Crystal record: ScRhCoSi2 (C2)

This crystal was built from ScRhCoSi2 (I-4m2) by rearranging the Co and Rh atoms into a pattern of space group C2.

How was it computed?
Structure relaxed by r2SCAN in the program VASP. Relaxed separately: PBEsol (VASP) and the machine-learned potential SevenNet-0.

Computing times, on virtual CPUs of a shared Intel Xeon server
Method | k-points | One run
r2SCAN (VASP) | 7×7×7 | not given
r2SCAN (GPAW) | 7×7×7 | 34 min on 8 CPUs
PBEsol (VASP) | 7×7×7 | not given
SevenNet-0 | n/a | under 1 s on 1 CPU
One run is the wall time to compute the 15-atom cell from scratch, at fixed geometry with those k-points, plus any analysis of its bands, orbitals and charges, which differs between methods.

The properties listed below are for a state with no moment on Co. The density of states is a broadened average over interpolated bands, and can be 20% or more from the value at the Fermi level itself.

What does the calculation predict?
Property | Method and value
Formation energy (eV/atom) | r2SCAN gives −0.903, PBEsol gives −0.954, SevenNet-0 gives −0.932
Volume per atom (Å³) | r2SCAN gives 14.45, PBEsol gives 14.26, SevenNet-0 gives 14.76
Bulk modulus (GPa) | SevenNet-0 gives 159
Density of states within 0.4 eV of E_F (states/eV per atom) | r2SCAN gives 0.47, PBEsol gives 0.52

It has no band gap in r2SCAN, and the states at the Fermi level are mainly Co d and Sc d.

What is known of its stability?
At 0 K, SevenNet-0 finds no imaginary vibration in a supercell of 60 atoms.

Where are the atoms?
data_ScRhCoSi2
_symmetry_space_group_name_H-M 'C2'
_symmetry_Int_Tables_number 5
_cell_length_a 5.482
_cell_length_b 16.392
_cell_length_c 5.549
_cell_angle_alpha 90
_cell_angle_beta 119.58
_cell_angle_gamma 90
loop_
_atom_site_label
_atom_site_fract_x
_atom_site_fract_y
_atom_site_fract_z
Si1 0.1312 0.4969 0.2458
Si2 0.1133 0.1637 0.2421
Si3 0.1221 0.8394 0.2444
Sc1 0 0.9991 0
Sc2 0 0.6649 0
Sc3 0 0.3359 0
Co1 0 0.4177 0.5
Co2 0 0.0806 0.5
Rh1 0 0.7517 0.5
Co3 0 0.9182 0.5
Rh2 0 0.5806 0.5
Rh3 0 0.2513 0.5